Crystal record: Pd2PtTe6 (R-3)

Pd2PtTe6 was built from PdTe2 (P-3m1) by replacing 33.3% of the Pd by Pt in an ordered pattern.

Method
PBEsol: plane-wave DFT (VASP), gave the structure
PET-OMAD-S: machine-learned potential, relaxed for itself

Computing times, on virtual CPUs of a shared Intel Xeon server
Method | k-points | One run
PBEsol (VASP) | 6×6×6 | 2.6 min on 1 CPU
PET-OMAD-S | n/a | under 1 s on 1 CPU
One run is the wall time to compute the 9-atom cell from scratch, at fixed geometry with those k-points, plus any analysis of its bands, orbitals and charges, which differs between methods.

The thermal expansion is from quasi-harmonic theory to first order, for the perfect crystal. Against 85 measured crystals, PBEsol's mean coefficient was typically 8% off in insulators and 12% in metals, mostly too low, and one time in ten a quarter off or more. The phonons were computed in supercells, with k-meshes of their own and a smearing of 0.3 eV. The learned potential's expansion is only a rough guide: typically 10% off PBEsol's, and at times a third or more. A metal's electrons add a small part, which the learned potential leaves out. The heat capacity is that of harmonic phonons and any free electrons at the static lattice, with the work of expansion. Against 97 measured crystals, PBEsol's heat capacity was typically 1.5% off, and one time in ten 5% or more.

Properties
Method | Formation energy (eV/atom) | Volume per atom (Å³) | Mean linear thermal expansion coefficient at 300 K (10⁻⁶/K) | Heat capacity at constant pressure at 300 K (J/(K·mol of atoms))
PBEsol | −0.383 | 24.04 | 11.0 | 24.8
PET-OMAD-S | n/a | 23.87 | 13.5 | 24.7

It has no band gap in PBEsol, and the states at the Fermi level are mainly Te p and Pd d.

Stability
At 0 K, PBEsol finds no imaginary vibration at the zone centre.

Structure
Trigonal, R-3 (No. 148, hexagonal axes), with a = 6.995 Å, c = 15.315 Å
Pt 3a (0, 0, 0)
Pd 6c (0, 0, 0.3337)
Te 18f (0.3332, 0.0014, 0.0884)